Relaxed structures: Li4Cd2SnGeS8

Hydrostatic pressure was applied to Li4Cd2SnGeS8. The atoms and the lattice relaxed at each pressure.

Li4Cd2SnGeS8 (Pm), relaxed in r2SCAN:
{"group": "Pm", "cell": {"a": 6.467, "b": 7.887, "c": 6.924, "beta": 90.25}, "sites": [["Cd", "1a", 0.1971, 0, 0.148], ["Cd", "1b", 0.6927, 0.5, 0.8423], ["Ge", "1a", 0.6956, 0, 0.8286], ["Li", "2c", 0.1942, 0.246, 0.6709], ["Li", "2c", 0.6943, 0.2406, 0.3321], ["S", "1a", 0.352, 0, 0.8134], ["S", "1a", 0.8019, 0, 0.1339], ["S", "1b", 0.2971, 0.5, 0.8406], ["S", "1b", 0.8191, 0.5, 0.1909], ["S", "2c", 0.3187, 0.2564, 0.3407], ["S", "2c", 0.8157, 0.2264, 0.6717], ["Sn", "1b", 0.1898, 0.5, 0.1717]]}

Li4Cd2SnGeS8 (Pm), at 0.5 GPa, relaxed in r2SCAN:
{"group": "Pm", "cell": {"a": 6.443, "b": 7.865, "c": 6.886, "beta": 90.27}, "sites": [["Cd", "1a", 0.197, 0, 0.1486], ["Cd", "1b", 0.6926, 0.5, 0.8415], ["Ge", "1a", 0.6956, 0, 0.8282], ["Li", "2c", 0.1939, 0.246, 0.6709], ["Li", "2c", 0.6945, 0.2405, 0.3322], ["S", "1a", 0.3512, 0, 0.8125], ["S", "1a", 0.8013, 0, 0.1351], ["S", "1b", 0.2964, 0.5, 0.8393], ["S", "1b", 0.8182, 0.5, 0.1918], ["S", "2c", 0.3197, 0.2563, 0.3416], ["S", "2c", 0.8165, 0.2266, 0.6709], ["Sn", "1b", 0.1898, 0.5, 0.172]]}

Li4Cd2SnGeS8 (Pm), at 0.5 GPa, relaxed in PBEsol:
{"group": "Pm", "cell": {"a": 6.401, "b": 7.804, "c": 6.84, "beta": 90.3}, "sites": [["Cd", "1a", 0.1976, 0, 0.1486], ["Cd", "1b", 0.6926, 0.5, 0.8419], ["Ge", "1a", 0.6957, 0, 0.8284], ["Li", "2c", 0.1928, 0.2461, 0.6716], ["Li", "2c", 0.6946, 0.2402, 0.3315], ["S", "1a", 0.3484, 0, 0.8125], ["S", "1a", 0.8033, 0, 0.1373], ["S", "1b", 0.298, 0.5, 0.8367], ["S", "1b", 0.8158, 0.5, 0.1915], ["S", "2c", 0.3207, 0.2546, 0.3435], ["S", "2c", 0.8167, 0.2287, 0.6692], ["Sn", "1b", 0.1902, 0.5, 0.1715]]}

Li4Cd2SnGeS8 (Pm), at 1 GPa, relaxed in r2SCAN:
{"group": "Pm", "cell": {"a": 6.42, "b": 7.845, "c": 6.85, "beta": 90.28}, "sites": [["Cd", "1a", 0.1969, 0, 0.1491], ["Cd", "1b", 0.6925, 0.5, 0.8407], ["Ge", "1a", 0.6955, 0, 0.8279], ["Li", "2c", 0.1937, 0.2459, 0.671], ["Li", "2c", 0.6946, 0.2405, 0.3322], ["S", "1a", 0.3504, 0, 0.8116], ["S", "1a", 0.8008, 0, 0.1361], ["S", "1b", 0.2958, 0.5, 0.8381], ["S", "1b", 0.8174, 0.5, 0.1927], ["S", "2c", 0.3206, 0.2562, 0.3425], ["S", "2c", 0.8172, 0.2267, 0.6701], ["Sn", "1b", 0.1897, 0.5, 0.1723]]}

Li4Cd2SnGeS8 (Pm), at 1 GPa, relaxed in PBEsol:
{"group": "Pm", "cell": {"a": 6.378, "b": 7.783, "c": 6.803, "beta": 90.32}, "sites": [["Cd", "1a", 0.1975, 0, 0.1492], ["Cd", "1b", 0.6924, 0.5, 0.8412], ["Ge", "1a", 0.6957, 0, 0.828], ["Li", "2c", 0.1925, 0.2461, 0.6718], ["Li", "2c", 0.6948, 0.2402, 0.3314], ["S", "1a", 0.3477, 0, 0.8115], ["S", "1a", 0.8029, 0, 0.1384], ["S", "1b", 0.2973, 0.5, 0.8355], ["S", "1b", 0.815, 0.5, 0.1925], ["S", "2c", 0.3216, 0.2545, 0.3444], ["S", "2c", 0.8174, 0.2289, 0.6684], ["Sn", "1b", 0.1902, 0.5, 0.1718]]}

Li4Cd2SnGeS8 (Pm), at 2 GPa, relaxed in r2SCAN:
{"group": "Pm", "cell": {"a": 6.378, "b": 7.807, "c": 6.784, "beta": 90.32}, "sites": [["Cd", "1a", 0.1966, 0, 0.1502], ["Cd", "1b", 0.6922, 0.5, 0.8392], ["Ge", "1a", 0.6954, 0, 0.8273], ["Li", "2c", 0.1933, 0.2459, 0.6712], ["Li", "2c", 0.6949, 0.2404, 0.3321], ["S", "1a", 0.349, 0, 0.81], ["S", "1a", 0.7998, 0, 0.1382], ["S", "1b", 0.2946, 0.5, 0.8358], ["S", "1b", 0.8158, 0.5, 0.1943], ["S", "2c", 0.3222, 0.256, 0.344], ["S", "2c", 0.8186, 0.2269, 0.6688], ["Sn", "1b", 0.1896, 0.5, 0.1728]]}

Li4Cd2SnGeS8 (Pm), at 2 GPa, relaxed in PBEsol:
{"group": "Pm", "cell": {"a": 6.337, "b": 7.746, "c": 6.734, "beta": 90.36}, "sites": [["Cd", "1a", 0.1975, 0, 0.1502], ["Cd", "1b", 0.6921, 0.5, 0.8398], ["Ge", "1a", 0.6956, 0, 0.8273], ["Li", "2c", 0.192, 0.246, 0.6721], ["Li", "2c", 0.695, 0.2401, 0.3311], ["S", "1a", 0.3464, 0, 0.8097], ["S", "1a", 0.802, 0, 0.1404], ["S", "1b", 0.296, 0.5, 0.8331], ["S", "1b", 0.8134, 0.5, 0.1944], ["S", "2c", 0.3233, 0.2543, 0.3462], ["S", "2c", 0.8188, 0.2291, 0.6669], ["Sn", "1b", 0.1901, 0.5, 0.1725]]}
